Relaxed structures: SiC

A uniaxial stress strained SiC along [0001]. Positive strain is tensile. The atoms and the rest of the lattice relaxed, so that the only stress is the imposed one.

SiC (R3m), -0.75% uniaxial strain along [0001], relaxed in LDA (VASP):
{"group": "R3m", "cell": {"a": 3.07, "c": 59.729}, "sites": [["C", "3a", 0, 0, 0.0313], ["C", "3a", 0, 0, 0.1563], ["C", "3a", 0, 0, 0.2812], ["C", "3a", 0, 0, 0.4479], ["C", "3a", 0, 0, 0.5313], ["C", "3a", 0, 0, 0.6562], ["C", "3a", 0, 0, 0.7396], ["C", "3a", 0, 0, 0.9062], ["Si", "3a", 0, 0, 0.1249], ["Si", "3a", 0, 0, 0.2499], ["Si", "3a", 0, 0, 0.4165], ["Si", "3a", 0, 0, 0.4999], ["Si", "3a", 0, 0, 0.6248], ["Si", "3a", 0, 0, 0.7082], ["Si", "3a", 0, 0, 0.8749], ["Si", "3a", 0, 0, 0.9999]]}

SiC (R3m), +0.75% uniaxial strain along [0001], relaxed in LDA (VASP):
{"group": "R3m", "cell": {"a": 3.065, "c": 60.632}, "sites": [["C", "3a", 0, 0, 0.0312], ["C", "3a", 0, 0, 0.1562], ["C", "3a", 0, 0, 0.2811], ["C", "3a", 0, 0, 0.4478], ["C", "3a", 0, 0, 0.5312], ["C", "3a", 0, 0, 0.6561], ["C", "3a", 0, 0, 0.7395], ["C", "3a", 0, 0, 0.9062], ["Si", "3a", 0, 0, 0.125], ["Si", "3a", 0, 0, 0.2499], ["Si", "3a", 0, 0, 0.4166], ["Si", "3a", 0, 0, 0.5], ["Si", "3a", 0, 0, 0.6249], ["Si", "3a", 0, 0, 0.7083], ["Si", "3a", 0, 0, 0.875], ["Si", "3a", 0, 0, 0.9999]]}

SiC (R3m), +1.5% uniaxial strain along [0001], relaxed in LDA (VASP):
{"group": "R3m", "cell": {"a": 3.063, "c": 61.083}, "sites": [["C", "3a", 0, 0, 0.0939], ["C", "3a", 0, 0, 0.2605], ["C", "3a", 0, 0, 0.3439], ["C", "3a", 0, 0, 0.4688], ["C", "3a", 0, 0, 0.5522], ["C", "3a", 0, 0, 0.7189], ["C", "3a", 0, 0, 0.8438], ["C", "3a", 0, 0, 0.9688], ["Si", "3a", 0, 0, 0], ["Si", "3a", 0, 0, 0.125], ["Si", "3a", 0, 0, 0.2917], ["Si", "3a", 0, 0, 0.3751], ["Si", "3a", 0, 0, 0.5], ["Si", "3a", 0, 0, 0.5834], ["Si", "3a", 0, 0, 0.75], ["Si", "3a", 0, 0, 0.875]]}

SiC (R3m), +1.5% uniaxial strain along [0001], other dimensions held, relaxed in LDA (VASP):
{"group": "R3m", "cell": {"a": 3.067, "c": 61.083}, "sites": [["C", "3a", 0, 0, 0.0939], ["C", "3a", 0, 0, 0.2605], ["C", "3a", 0, 0, 0.3439], ["C", "3a", 0, 0, 0.4688], ["C", "3a", 0, 0, 0.5522], ["C", "3a", 0, 0, 0.7189], ["C", "3a", 0, 0, 0.8438], ["C", "3a", 0, 0, 0.9688], ["Si", "3a", 0, 0, 0], ["Si", "3a", 0, 0, 0.125], ["Si", "3a", 0, 0, 0.2917], ["Si", "3a", 0, 0, 0.3751], ["Si", "3a", 0, 0, 0.5], ["Si", "3a", 0, 0, 0.5834], ["Si", "3a", 0, 0, 0.75], ["Si", "3a", 0, 0, 0.875]]}
